Relaxed structures: RuNi

In RuNi, every Ru atom was replaced by Mn, Fe, Cu or Rh. Each began in the structure of RuNi, and the atoms and the lattice relaxed within its symmetry.

RuNi (R-3m), relaxed in revTPSS (VASP):
{"group": "R-3m", "cell": {"a": 2.584, "c": 12.456}, "sites": [["Ni", "3a", 0, 0, 0], ["Ru", "3b", 0, 0, 0.5]]}

MnNi (R-3m), relaxed in PBEsol (GPAW) (doubtful):
{"group": "R-3m", "cell": {"a": 2.428, "c": 12.176}, "sites": [["Mn", "3b", 0, 0, 0.5], ["Ni", "3a", 0, 0, 0]]}

MnNi (R-3m), relaxed in revTPSS (VASP) (doubtful):
{"group": "R-3m", "cell": {"a": 2.42, "c": 12.15}, "sites": [["Mn", "3b", 0, 0, 0.5], ["Ni", "3a", 0, 0, 0]]}

FeNi (R-3m), spin-polarized, relaxed in revTPSS (VASP):
{"group": "R-3m", "cell": {"a": 2.481, "c": 12.211}, "sites": [["Fe", "3b", 0, 0, 0.5], ["Ni", "3a", 0, 0, 0]]}

CuNi (R-3m), relaxed in revTPSS (VASP):
{"group": "R-3m", "cell": {"a": 2.465, "c": 12.172}, "sites": [["Cu", "3b", 0, 0, 0.5], ["Ni", "3a", 0, 0, 0]]}

RhNi (R-3m), spin-polarized, relaxed in revTPSS (VASP):
{"group": "R-3m", "cell": {"a": 2.605, "c": 12.474}, "sites": [["Ni", "3a", 0, 0, 0], ["Rh", "3b", 0, 0, 0.5]]}

MnNi (R-3m), held on the lattice of RuNi, spin-polarized, relaxed in PBEsol (GPAW):
{"group": "R-3m", "cell": {"a": 2.588, "c": 12.449}, "sites": [["Mn", "3b", 0, 0, 0.5], ["Ni", "3a", 0, 0, 0]]}

MnNi (R-3m), held on the lattice of RuNi, spin-polarized, relaxed in revTPSS (VASP) (doubtful):
{"group": "R-3m", "cell": {"a": 2.584, "c": 12.456}, "sites": [["Mn", "3b", 0, 0, 0.5], ["Ni", "3a", 0, 0, 0]]}
